Relaxed structures: YSc2InN4

One point defect at a time was put into YSc2InN4: N vacancy (next to 1 In, 3 Sc and 2 Y); Y vacancy; Sc-on-In antisite. The perfect cell has 32 atoms. Its lattice was held, and the atoms relaxed.

A neutral N vacancy (next to 1 In, 3 Sc and 2 Y) in YSc2InN4 (I-4m2), 32-atom cell, spin-polarized, relaxed in PBEsol (Quantum ESPRESSO):
31
Lattice="0 4.6235 -4.6235 0 -4.6235 -4.6235 -9.2322 0 -4.6235" pbc="T T T"
In -6.926 0 -11.559
Sc -6.794 -2.312 -9.247
N -4.761 -2.312 -9.247
N -6.87 -0.02 -9.247
Sc -4.596 0.028 -9.247
N -2.385 -0.004 -9.247
N -9.12 2.312 -9.247
Sc -6.906 2.312 -9.247
N -4.756 2.312 -9.247
N -7.043 -2.312 -6.975
N -2.236 -2.312 -6.985
Y -4.602 -2.312 -6.921
In -6.926 0 -6.935
N -4.499 0 -6.935
Sc -2.316 0 -6.935
N -0.117 0 -6.935
N -7.043 2.312 -6.895
Y -4.602 2.312 -6.949
N -2.236 2.312 -6.886
Sc -0.045 2.312 -6.798
In -2.152 -2.312 -4.623
N -6.87 0.02 -4.623
Sc -4.596 -0.028 -4.623
N -2.385 0.004 -4.623
Y 0 0 -4.623
In -2.374 2.312 -4.623
Sc -0.045 2.312 -2.449
N -4.499 0 -2.312
Sc -2.316 0 -2.312
N -0.117 0 -2.312
Y 0 0 0

A neutral Y vacancy in YSc2InN4 (I-4m2), 32-atom cell, spin-polarized, relaxed in PBEsol (Quantum ESPRESSO):
{"group": "I-42m", "cell": {"a": 6.539, "c": 18.464}, "sites": [["In", "8i", 0.2442, 0.2442, 0.1192], ["N", "4e", 0, 0, 0.135], ["N", "4e", 0, 0, 0.3718], ["N", "8h", 0, 0.5, 0.12], ["N", "8i", 0.2437, 0.2437, 0.4945], ["N", "8i", 0.2497, 0.2497, 0.2563], ["Sc", "4c", 0, 0.5, 0], ["Sc", "4e", 0, 0, 0.2541], ["Sc", "8i", 0.2386, 0.2386, 0.878], ["Y", "2b", 0, 0, 0.5], ["Y", "4d", 0, 0.5, 0.25]]}

A neutral Sc-on-In antisite in YSc2InN4 (I-4m2), 32-atom cell, relaxed in PBEsol (Quantum ESPRESSO):
{"group": "I-42m", "cell": {"a": 6.539, "c": 18.464}, "sites": [["In", "2a", 0, 0, 0], ["In", "4d", 0, 0.5, 0.25], ["N", "4e", 0, 0, 0.1307], ["N", "4e", 0, 0, 0.3729], ["N", "8h", 0, 0.5, 0.119], ["N", "8i", 0.2429, 0.2429, 0.504], ["N", "8i", 0.2495, 0.2495, 0.7455], ["Sc", "2b", 0, 0, 0.5], ["Sc", "4c", 0, 0.5, 0], ["Sc", "4e", 0, 0, 0.25], ["Sc", "8i", 0.2483, 0.2483, 0.6242], ["Y", "8i", 0.2493, 0.2493, 0.8747]]}
